Relaxed structures: SrCaRh2Ge2

The amount of Pb in SrCaRh2Ge2 was varied, by putting it in place of one Ge atom (site 2 of 2) in cells of 24 and 12 atoms. In each cell the atoms and the lattice relaxed.

SrCaRh2Ge2 (P4mm), relaxed in vdW-DF3-opt1 (Quantum ESPRESSO):
{"group": "P4mm", "cell": {"a": 4.18, "c": 7.18}, "sites": [["Ca", "1b", 0.5, 0.5, 0.6471], ["Ge", "1a", 0, 0, 0.5326], ["Ge", "1b", 0.5, 0.5, 0.1538], ["Rh", "2c", 0, 0.5, 0.3423], ["Sr", "1a", 0, 0, 0.0006]]}

SrCaRh2Ge2 (P4mm), relaxed in r2SCAN+rVV10 (our DFT code):
{"group": "P4mm", "cell": {"a": 4.202, "c": 7.225}, "sites": [["Ca", "1b", 0.5, 0.5, 0.6451], ["Ge", "1a", 0, 0, 0.5303], ["Ge", "1b", 0.5, 0.5, 0.157], ["Rh", "2c", 0, 0.5, 0.3422], ["Sr", "1a", 0, 0, 0.0019]]}

SrCaRh2Ge2 (P4mm), relaxed in HSE06 (our DFT code):
{"group": "P4mm", "cell": {"a": 4.162, "c": 7.754}, "sites": [["Ca", "1b", 0.5, 0.5, 0.6377], ["Ge", "1a", 0, 0, 0.5158], ["Ge", "1b", 0.5, 0.5, 0.1731], ["Rh", "2c", 0, 0.5, 0.3426], ["Sr", "1a", 0, 0, 0.0068]]}

Pb substituting for Ge (site 2 of 2) in SrCaRh2Ge2 (P4mm), 12.5% Pb, relaxed in r2SCAN (our DFT code):
{"group": "I4mm", "cell": {"a": 8.503, "c": 14.697}, "sites": [["Ca", "2a", 0, 0, 0.0714], ["Ca", "2a", 0, 0, 0.566], ["Ca", "4b", 0, 0.5, 0.0709], ["Ge", "2a", 0, 0, 0.837], ["Ge", "4b", 0, 0.5, 0.3323], ["Ge", "8c", 0.2492, 0.2492, 0.5137], ["Pb", "2a", 0, 0, 0.3069], ["Rh", "8d", 0, 0.2504, 0.9235], ["Rh", "8d", 0, 0.2542, 0.4234], ["Sr", "8c", 0.2398, 0.2398, 0.7518]]}

Pb substituting for Ge (site 2 of 2) in SrCaRh2Ge2 (P4mm), 12.5% Pb, relaxed in PBEsol (our DFT code):
{"group": "I4mm", "cell": {"a": 8.418, "c": 14.618}, "sites": [["Ca", "2a", 0, 0, 0.0723], ["Ca", "2a", 0, 0, 0.5679], ["Ca", "4b", 0, 0.5, 0.0727], ["Ge", "2a", 0, 0, 0.8359], ["Ge", "4b", 0, 0.5, 0.3311], ["Ge", "8c", 0.2492, 0.2492, 0.5142], ["Pb", "2a", 0, 0, 0.3062], ["Rh", "8d", 0, 0.2506, 0.9234], ["Rh", "8d", 0, 0.2537, 0.4233], ["Sr", "8c", 0.2396, 0.2396, 0.7509]]}

Pb substituting for Ge (site 2 of 2) in SrCaRh2Ge2 (P4mm), 12.5% Pb, relaxed in vdW-DF3-opt1 (Quantum ESPRESSO):
{"group": "I4mm", "cell": {"a": 8.438, "c": 14.412}, "sites": [["Ca", "2a", 0, 0, 0.072], ["Ca", "2a", 0, 0, 0.5686], ["Ca", "4b", 0, 0.5, 0.0739], ["Ge", "2a", 0, 0, 0.8341], ["Ge", "4b", 0, 0.5, 0.3288], ["Ge", "8c", 0.2493, 0.2493, 0.5158], ["Pb", "2a", 0, 0, 0.3046], ["Rh", "8d", 0, 0.2508, 0.9233], ["Rh", "8d", 0, 0.2544, 0.4236], ["Sr", "8c", 0.2398, 0.2398, 0.7504]]}

Pb substituting for Ge (site 2 of 2) in SrCaRh2Ge2 (P4mm), 12.5% Pb, relaxed in r2SCAN+rVV10 (our DFT code):
{"group": "I4mm", "cell": {"a": 8.483, "c": 14.5}, "sites": [["Ca", "2a", 0, 0, 0.0718], ["Ca", "2a", 0, 0, 0.5675], ["Ca", "4b", 0, 0.5, 0.0728], ["Ge", "2a", 0, 0, 0.8353], ["Ge", "4b", 0, 0.5, 0.3304], ["Ge", "8c", 0.2494, 0.2494, 0.5147], ["Pb", "2a", 0, 0, 0.3064], ["Rh", "8d", 0, 0.2505, 0.9232], ["Rh", "8d", 0, 0.2545, 0.4235], ["Sr", "8c", 0.2402, 0.2402, 0.7511]]}

Pb substituting for Ge (site 2 of 2) in SrCaRh2Ge2 (P4mm), 12.5% Pb, relaxed in HSE06 (our DFT code):
{"group": "I4mm", "cell": {"a": 8.403, "c": 15.473}, "sites": [["Ca", "2a", 0, 0, 0.0716], ["Ca", "2a", 0, 0, 0.5648], ["Ca", "4b", 0, 0.5, 0.0684], ["Ge", "2a", 0, 0, 0.8432], ["Ge", "4b", 0, 0.5, 0.3388], ["Ge", "8c", 0.2487, 0.2487, 0.5083], ["Pb", "2a", 0, 0, 0.3116], ["Rh", "8d", 0, 0.2502, 0.9239], ["Rh", "8d", 0, 0.2529, 0.423], ["Sr", "8c", 0.2387, 0.2387, 0.7529]]}

Pb substituting for Ge (site 2 of 2) in SrCaRh2Ge2 (P4mm), 25% Pb, relaxed in r2SCAN (our DFT code) (doubtful):
12
Lattice="-4.3052 -4.3052 0 -4.3052 4.3052 0 0 -4.3052 -7.2867" pbc="T T T"
Ca -6.458 -2.153 -4.654
Ca -2.153 -2.153 -4.66
Ge -4.305 -4.305 -3.849
Ge -4.305 0 -3.849
Rh -4.269 -2.153 -2.561
Rh -6.458 0.036 -2.561
Rh -2.153 -0.036 -2.561
Rh -4.341 2.153 -2.561
Ge -2.153 -2.153 -1.227
Pb -6.458 -2.153 -0.907
Sr -4.305 -4.305 -0.015
Sr -4.305 0 -0.015

Pb substituting for Ge (site 2 of 2) in SrCaRh2Ge2 (P4mm), 25% Pb, relaxed in PBEsol (our DFT code):
12
Lattice="-4.2604 -4.2604 0 -4.2604 4.2604 0 0 -4.2604 -7.2555" pbc="T T T"
Ca -6.391 -2.13 -4.659
Ca -2.13 -2.13 -4.656
Ge -4.26 -4.26 -3.839
Ge -4.26 0 -3.839
Rh -4.229 -2.13 -2.549
Rh -6.391 0.032 -2.549
Rh -2.13 -0.032 -2.549
Rh -4.292 2.13 -2.549
Ge -2.13 -2.13 -1.207
Pb -6.391 -2.13 -0.894
Sr -4.26 0 -0.001
Sr 0 0 -0.001

Pb substituting for Ge (site 2 of 2) in SrCaRh2Ge2 (P4mm), 25% Pb, relaxed in vdW-DF3-opt1 (Quantum ESPRESSO):
12
Lattice="-4.2681 -4.2681 0 -4.2681 4.2681 0 0 -4.2681 -7.1808" pbc="T T T"
Sr -4.268 -4.268 -7.178
Sr -4.268 0 -7.178
Ca -6.402 -2.134 -4.623
Ca -2.134 -2.134 -4.609
Ge -4.268 -4.268 -3.819
Ge -4.268 0 -3.819
Rh -4.237 -2.134 -2.525
Rh -6.402 0.031 -2.525
Rh -2.134 -0.031 -2.525
Rh -4.299 2.134 -2.525
Ge -2.134 -2.134 -1.175
Pb -6.402 -2.134 -0.855

Pb substituting for Ge (site 2 of 2) in SrCaRh2Ge2 (P4mm), 25% Pb, relaxed in r2SCAN+rVV10 (our DFT code):
12
Lattice="-4.2895 -4.2895 0 -4.2895 4.2895 0 0 -4.2895 -7.2222" pbc="T T T"
Ca -6.434 -2.145 -4.636
Ca -2.145 -2.145 -4.628
Ge -4.29 -4.29 -3.824
Ge -4.29 0 -3.824
Rh -4.256 -2.145 -2.537
Rh -6.434 0.033 -2.537
Rh -2.145 -0.033 -2.537
Rh -4.323 2.145 -2.537
Ge -2.145 -2.145 -1.201
Pb -6.434 -2.145 -0.885
Sr -4.29 -4.29 -0.006
Sr -4.29 0 -0.006

Pb substituting for Ge (site 2 of 2) in SrCaRh2Ge2 (P4mm), 25% Pb, relaxed in HSE06 (our DFT code):
12
Lattice="-4.2913 -4.2913 0 -4.2913 4.2913 0 0 -4.2913 -7.3593" pbc="T T T"
Ca -6.437 -2.146 -4.707
Ca -2.146 -2.146 -4.711
Ge -4.291 -4.291 -3.85
Ge -4.291 0 -3.85
Rh -4.259 -2.146 -2.586
Rh -6.437 0.032 -2.586
Rh -2.146 -0.032 -2.586
Rh -4.324 2.146 -2.586
Ge -2.146 -2.146 -1.28
Pb -6.437 -2.146 -0.942
Sr -4.291 -4.291 -0.015
Sr -4.291 0 -0.015
